Relaxed structures: AuCuIn

Films of AuCuIn with (001) faces were cut to different thicknesses. Each has the bulk's composition, and bare surfaces. Indices refer to the conventional cell of the ordered crystal (I4/mmm). The in-plane lattice was held at the bulk's, and all atoms relaxed.

AuCuIn (I4/mmm), relaxed in PBEsol:
{"group": "I4/mmm", "cell": {"a": 3.925, "c": 13.584}, "sites": [["Au", "4e", 0, 0, 0.1278], ["Cu", "4c", 0, 0.5, 0], ["In", "4e", 0, 0, 0.3329]]}

The (001) surface of AuCuIn (I4/mmm), 6.8 Å film, relaxed in r2SCAN:
6
Lattice="3.9593 0 0 0 3.9593 0 0 0 17.5397" pbc="T T F"
In 0 0 6.669
Au 1.98 1.98 6.956
Cu 1.98 0 8.77
Cu 0 1.98 8.77
Au 1.98 1.98 10.584
In 0 0 10.871

The (001) surface of AuCuIn (I4/mmm), 6.8 Å film, relaxed in PBEsol:
6
Lattice="3.9251 0 0 0 3.9251 0 0 0 17.5397" pbc="T T F"
In 0 0 6.663
Au 1.963 1.963 6.966
Cu 1.963 0 8.77
Cu 0 1.963 8.77
Au 1.963 1.963 10.574
In 0 0 10.877

The (001) surface of AuCuIn (I4/mmm), 13.6 Å film, relaxed in r2SCAN:
12
Lattice="3.9593 0 0 0 3.9593 0 0 0 24.3323" pbc="T T F"
In 0 0 6.606
Au 1.98 1.98 6.984
Cu 1.98 0 8.774
Cu 0 1.98 8.774
Au 1.98 1.98 10.521
In 0 0 11.025
In 1.98 1.98 13.308
Au 0 0 13.811
Cu 1.98 0 15.558
Cu 0 1.98 15.558
Au 0 0 17.349
In 1.98 1.98 17.727

The (001) surface of AuCuIn (I4/mmm), 13.6 Å film, relaxed in PBEsol:
12
Lattice="3.9251 0 0 0 3.9251 0 0 0 24.3323" pbc="T T F"
In 0 0 6.593
Au 1.963 1.963 6.981
Cu 1.963 0 8.765
Cu 0 1.963 8.765
Au 1.963 1.963 10.499
In 0 0 11.052
In 1.963 1.963 13.28
Au 0 0 13.833
Cu 1.963 0 15.567
Cu 0 1.963 15.567
Au 0 0 17.352
In 1.963 1.963 17.739

The (001) surface of AuCuIn (I4/mmm), 20.4 Å film, relaxed in r2SCAN:
18
Lattice="3.9593 0 0 0 3.9593 0 0 0 31.1248" pbc="T T F"
In 0 0 6.612
Au 1.98 1.98 6.978
Cu 1.98 0 8.775
Cu 0 1.98 8.775
Au 1.98 1.98 10.527
In 0 0 11.019
In 1.98 1.98 13.31
Au 0 0 13.816
Cu 1.98 0 15.562
Cu 0 1.98 15.562
Au 0 0 17.309
In 1.98 1.98 17.815
In 0 0 20.106
Au 1.98 1.98 20.598
Cu 1.98 0 22.35
Cu 0 1.98 22.35
Au 1.98 1.98 24.146
In 0 0 24.512

The (001) surface of AuCuIn (I4/mmm), 20.4 Å film, relaxed in PBEsol:
18
Lattice="3.9251 0 0 0 3.9251 0 0 0 31.1248" pbc="T T F"
In 0 0 6.614
Au 1.963 1.963 6.986
Cu 1.963 0 8.774
Cu 0 1.963 8.774
Au 1.963 1.963 10.513
In 0 0 11.043
In 1.963 1.963 13.29
Au 0 0 13.828
Cu 1.963 0 15.562
Cu 0 1.963 15.562
Au 0 0 17.297
In 1.963 1.963 17.835
In 0 0 20.081
Au 1.963 1.963 20.612
Cu 1.963 0 22.351
Cu 0 1.963 22.351
Au 1.963 1.963 24.139
In 0 0 24.511
